Relaxed structures: ZrTi2N3

A uniaxial stress strained ZrTi2N3 along [110]. Positive strain is tensile. Indices refer to the conventional cell of the ordered crystal (I4/mmm). On the cubic axes of the simpler crystal in which Ti and Zr aren't told apart, [110] is of the type <100>. The atoms and the rest of the lattice relaxed, so that the only stress is the imposed one.

ZrTi2N3 (I4/mmm), relaxed in BLYP (SIESTA):
{"group": "I4/mmm", "cell": {"a": 3.15, "c": 13.352}, "sites": [["N", "2b", 0, 0, 0.5], ["N", "4e", 0, 0, 0.1695], ["Ti", "4e", 0, 0, 0.3255], ["Zr", "2a", 0, 0, 0]]}

ZrTi2N3 (I4/mmm), -0.75% uniaxial strain along [110], relaxed in r2SCAN (VASP):
{"group": "Fmmm", "cell": {"a": 4.354, "b": 4.395, "c": 13.15}, "sites": [["N", "4b", 0, 0, 0.5], ["N", "8i", 0, 0, 0.1694], ["Ti", "8i", 0, 0, 0.3259], ["Zr", "4a", 0, 0, 0]]}

ZrTi2N3 (I4/mmm), -0.75% uniaxial strain along [110], relaxed in PBEsol (VASP):
{"group": "Fmmm", "cell": {"a": 4.323, "b": 4.362, "c": 13.028}, "sites": [["N", "4b", 0, 0, 0.5], ["N", "8i", 0, 0, 0.1701], ["Ti", "8i", 0, 0, 0.3269], ["Zr", "4a", 0, 0, 0]]}

ZrTi2N3 (I4/mmm), -0.75% uniaxial strain along [110], relaxed in BLYP (SIESTA):
{"group": "Fmmm", "cell": {"a": 4.422, "b": 4.462, "c": 13.371}, "sites": [["N", "4b", 0, 0, 0.5], ["N", "8i", 0, 0, 0.1694], ["Ti", "8i", 0, 0, 0.3253], ["Zr", "4a", 0, 0, 0]]}

ZrTi2N3 (I4/mmm), -1.5% uniaxial strain along [110], relaxed in r2SCAN (VASP):
{"group": "Fmmm", "cell": {"a": 4.321, "b": 4.402, "c": 13.17}, "sites": [["N", "4b", 0, 0, 0.5], ["N", "8i", 0, 0, 0.1693], ["Ti", "8i", 0, 0, 0.3258], ["Zr", "4a", 0, 0, 0]]}

ZrTi2N3 (I4/mmm), -1.5% uniaxial strain along [110], relaxed in PBEsol (VASP):
{"group": "Fmmm", "cell": {"a": 4.29, "b": 4.369, "c": 13.046}, "sites": [["N", "4b", 0, 0, 0.5], ["N", "8i", 0, 0, 0.17], ["Ti", "8i", 0, 0, 0.3268], ["Zr", "4a", 0, 0, 0]]}

ZrTi2N3 (I4/mmm), -1.5% uniaxial strain along [110], relaxed in BLYP (SIESTA):
{"group": "Fmmm", "cell": {"a": 4.388, "b": 4.47, "c": 13.392}, "sites": [["N", "4b", 0, 0, 0.5], ["N", "8i", 0, 0, 0.1693], ["Ti", "8i", 0, 0, 0.3252], ["Zr", "4a", 0, 0, 0]]}

ZrTi2N3 (I4/mmm), -2.25% uniaxial strain along [110], relaxed in r2SCAN (VASP):
{"group": "Fmmm", "cell": {"a": 4.288, "b": 4.409, "c": 13.189}, "sites": [["N", "4b", 0, 0, 0.5], ["N", "8i", 0, 0, 0.1692], ["Ti", "8i", 0, 0, 0.3256], ["Zr", "4a", 0, 0, 0]]}

ZrTi2N3 (I4/mmm), -2.25% uniaxial strain along [110], relaxed in PBEsol (VASP):
{"group": "Fmmm", "cell": {"a": 4.257, "b": 4.376, "c": 13.063}, "sites": [["N", "4b", 0, 0, 0.5], ["N", "8i", 0, 0, 0.1699], ["Ti", "8i", 0, 0, 0.3267], ["Zr", "4a", 0, 0, 0]]}

ZrTi2N3 (I4/mmm), -2.25% uniaxial strain along [110], relaxed in BLYP (SIESTA):
{"group": "Fmmm", "cell": {"a": 4.355, "b": 4.477, "c": 13.415}, "sites": [["N", "4b", 0, 0, 0.5], ["N", "8i", 0, 0, 0.1692], ["Ti", "8i", 0, 0, 0.325], ["Zr", "4a", 0, 0, 0]]}

ZrTi2N3 (I4/mmm), -2.25% uniaxial strain along [110], other dimensions held, relaxed in r2SCAN (VASP):
{"group": "Fmmm", "cell": {"a": 4.288, "b": 4.386, "c": 13.13}, "sites": [["N", "4b", 0, 0, 0.5], ["N", "8i", 0, 0, 0.1693], ["Ti", "8i", 0, 0, 0.3259], ["Zr", "4a", 0, 0, 0]]}

ZrTi2N3 (I4/mmm), -2.25% uniaxial strain along [110], other dimensions held, relaxed in PBEsol (VASP):
{"group": "Fmmm", "cell": {"a": 4.257, "b": 4.355, "c": 13.012}, "sites": [["N", "4b", 0, 0, 0.5], ["N", "8i", 0, 0, 0.17], ["Ti", "8i", 0, 0, 0.327], ["Zr", "4a", 0, 0, 0]]}

ZrTi2N3 (I4/mmm), -2.25% uniaxial strain along [110], other dimensions held, relaxed in BLYP (SIESTA):
{"group": "Fmmm", "cell": {"a": 4.355, "b": 4.455, "c": 13.348}, "sites": [["N", "4b", 0, 0, 0.5], ["N", "8i", 0, 0, 0.1693], ["Ti", "8i", 0, 0, 0.3254], ["Zr", "4a", 0, 0, 0]]}
